Computed properties of Zr3In2 (R-3m)

This crystal was derived from Ti3In2 (R-3m) by replacing Ti by Zr.

VASP relaxed the cell in r2SCAN, with PBE PAW potentials (Zr_sv, In_d), a 450 eV cutoff, Gaussian smearing of 0.1 eV. A copy was also relaxed with PBEsol (VASP) and the machine-learned potential PET-OMat-S.

Computing times, on virtual CPUs of a shared Intel Xeon server
Method | k-points | One run
r2SCAN (VASP) | 9×9×9 | not given
r2SCAN (GPAW) | 9×9×9 | 3.5 min on 8 CPUs
PBEsol (VASP) | 9×9×9 | not given
r2SCAN-L (VASP) | 9×9×9 | not given
PET-OMat-S | n/a | under 1 s on 1 CPU
One run is the wall time to compute the 5-atom cell from scratch, at fixed geometry with those k-points, plus any analysis of its bands, orbitals and charges, which differs between methods.

A machine-learned potential finds that this structure, once disturbed, distorts and gains at least 33 meV per atom. The density of states is a broadened average over interpolated bands, and can be 20% or more from the value at the Fermi level itself.

The crystal is trigonal, R-3m (No. 166, hexagonal axes), with a = 5.009 Å, c = 15.518 Å. Its sites are Zr 3a (0, 0, 0), 6c (0, 0, 0.2052); In 6c (0, 0, 0.4070).

At 0 K, PET-OMat-S finds it unstable, with imaginary vibration in a supercell of 40 atoms (down to 34i cm⁻¹).

Property | Method and value
Formation energy (eV/atom) | r2SCAN gives −0.294, PBEsol gives −0.253, PET-OMat-S gives −0.208
Volume per atom (Å³) | r2SCAN gives 22.48, PBEsol gives 21.78, PET-OMat-S gives 22.74
Bulk modulus (GPa) | PET-OMat-S gives 91
Density of states at E_F (states/eV per atom) | r2SCAN gives 0.92, PBEsol gives 1.03

It has no band gap in r2SCAN, and the states at the Fermi level are mainly Zr d.